Tetragonal ScAu2Sn from first principles

ScAu2Sn was derived from ScIr2Sn (I4/mmm) by replacing Ir by Au.

The geometry is from r2SCAN (our DFT code, 500 eV cutoff) under symmetry constraints. Values from PBEsol (our DFT code) follow a separate relaxation.

Computing times, on virtual CPUs of a shared AMD EPYC server
Method | k-points | One run
r2SCAN (our DFT code) | 12×12×12 | 43 s on 1 CPU
PBEsol (our DFT code) | 12×12×12 | 23 s on 1 CPU
TM (VASP) | 12×12×12 | not given
r2SCAN+SOC (our DFT code) | 12×12×12 | 84 s on 4 CPUs
HSE06 (our DFT code) | 10×10×10 | 31 s on 8 CPUs
One run is the wall time to compute the 4-atom cell from scratch, at fixed geometry with those k-points, plus any analysis of its bands, orbitals and charges, which differs between methods.

The plasma energy is the unscreened one, from the bands' slopes on the Fermi surface, which was sampled on a fine grid of its own, and not on the k-mesh. It is not the plasmon's energy, which is shifted by transitions between bands. Among metals that have been measured, Drude fits to optical data mostly come within 10% of such values for simple and noble metals. They are up to about 40% lower for transition metals and their compounds, and lower still for strongly correlated ones. The mean over directions is a root mean square. Spin-orbit coupling can matter with Au: in tests on metals with 5d elements, it lowered the plasma energy by 5% typically and 17% at most. The product ρλ of resistivity and mean free path follows from the Fermi surface alone, which was sampled on a fine grid of its own, and not on the k-mesh. It assumes one mean free path λ for all electrons, and gives neither ρ nor λ by itself. The smaller it is, the less resistivity a thin film's or wire's surfaces add. As a guide to real films it is rough: among metals that have been measured, fits to resistivity against thickness match it for some, and are larger for most, at times tenfold. The mean over directions is a harmonic one. Spin-orbit coupling can matter with Au: in tests on W and Pt, it raised ρλ by 10 to 25%.

data_ScAu2Sn
_symmetry_space_group_name_H-M 'I4/mmm'
_symmetry_Int_Tables_number 139
_cell_length_a 4.741
_cell_length_b 4.741
_cell_length_c 6.976
_cell_angle_alpha 90
_cell_angle_beta 90
_cell_angle_gamma 90
loop_
_atom_site_label
_atom_site_fract_x
_atom_site_fract_y
_atom_site_fract_z
Sc1 0 0 0
Sn1 0 0 0.5
Au1 0 0.5 0.25

At 0 K, PBEsol finds an imaginary vibration in a supercell of 256 atoms, which may only come from too few k-points, though local-orbital rev-vdW-DF2 in the program CP2K finds no imaginary vibration at the zone centre. The machine-learned potential PET-OMAD-S relaxes the crystal into a higher symmetry, or very nearly so.

Method | Formation energy (eV/atom) | Volume per atom (Å³) | Drude plasma energy (mean over directions), in eV | Resistivity times mean free path, ρλ (mean over directions), in 10⁻¹⁶ Ω m²
r2SCAN | −0.583 | 19.60 | 6.29 | 11.9
PBEsol | −0.617 | 19.16 | 6.14 | 11.7

It has no band gap in r2SCAN. It has none in HSE06 either.